Relaxed structures: W4Se7Te

One point defect at a time was put into W4Se7Te: W vacancy (site 1 of 4); W vacancy (site 4 of 4). The perfect cell has 24 atoms. Its lattice was held, and the atoms relaxed.

A neutral W vacancy (site 1 of 4) in W4Se7Te (Cm), 24-atom cell, relaxed in PBE+D3(BJ) (VASP):
23
Lattice="-1.1734 -3.3076 5.6009 1.1734 -3.3076 -5.6009 12.0989 1.6538 5.4525" pbc="T T T"
Se 2.506 -3.212 -3.538
W 3.619 -3.402 -1.219
Se 1.618 -4.957 -1.051
Se 1.821 -1.649 -0.696
Se 8.209 -3.314 -0.204
Se 4.994 -1.649 0.044
Se 4.658 -4.957 0.401
W 9.639 -1.658 1.078
W 2.96 -1.653 1.579
Se 1.372 -3.44 2.049
Se 7.592 -4.964 2.596
Se 7.608 -1.655 2.585
Se 4.51 -3.097 3.024
Se 4.493 -0.181 3.012
Se 10.892 -1.647 3.275
W 9.06 -3.31 3.846
W 9.053 -0.002 3.856
W 2.444 -3.197 4.375
Se 7.042 -3.307 5.391
Te 10.534 -3.308 6.121
Te 10.549 -0.006 6.135
W 8.46 -1.656 6.689
Se 9.72 -1.664 8.881

A neutral W vacancy (site 4 of 4) in W4Se7Te (Cm), 24-atom cell, relaxed in PBE+D3(BJ) (VASP):
23
Lattice="-1.1734 -3.3076 5.6009 1.1734 -3.3076 -5.6009 12.0989 1.6538 5.4525" pbc="T T T"
Se 2.369 -3.307 -3.392
W 3.618 -3.308 -1.181
Se 1.78 -4.962 -0.603
Se 1.779 -1.654 -0.602
Se 8.346 -3.158 -0.081
Se 5.066 -1.659 0.096
W 3.032 -4.962 1.612
W 3.031 -1.654 1.615
Se 1.207 -3.309 2.229
Se 7.538 -4.96 2.617
Se 7.435 -1.653 2.67
Se 4.475 -3.308 2.899
Se 10.752 -1.653 2.883
Se 4.474 0 2.896
W 9.006 -3.241 3.768
W 9.005 -0.066 3.768
W 2.453 -3.308 4.432
Se 7.166 -3.449 5.515
Se 3.904 -1.65 5.696
Te 10.572 -3.15 6.009
Te 10.577 -0.165 6.005
W 8.352 -1.654 6.66
Se 9.629 -1.653 8.857
